Relaxed structures: GaInAsSb

In GaInAsSb, every As atom was replaced by N or P. Each began in the structure of GaInAsSb, and the atoms and the lattice relaxed within its symmetry.

GaInPSb (C2/m), unstable to distortion according to a learned potential, relaxed in PBEsol (VASP):
{"group": "C2/m", "cell": {"a": 5.849, "b": 5.539, "c": 5.863, "beta": 116.05}, "sites": [["Ga", "2a", 0, 0, 0], ["In", "2c", 0, 0, 0.5], ["P", "2d", 0, 0.5, 0.5], ["Sb", "2b", 0, 0.5, 0]]}

GaInPSb (C2/m), held on the lattice of GaInAsSb, relaxed in PBEsol (VASP):
{"group": "C2/m", "cell": {"a": 5.94, "b": 5.637, "c": 6.097, "beta": 118.36}, "sites": [["Ga", "2a", 0, 0, 0], ["In", "2c", 0, 0, 0.5], ["P", "2d", 0, 0.5, 0.5], ["Sb", "2b", 0, 0.5, 0]]}
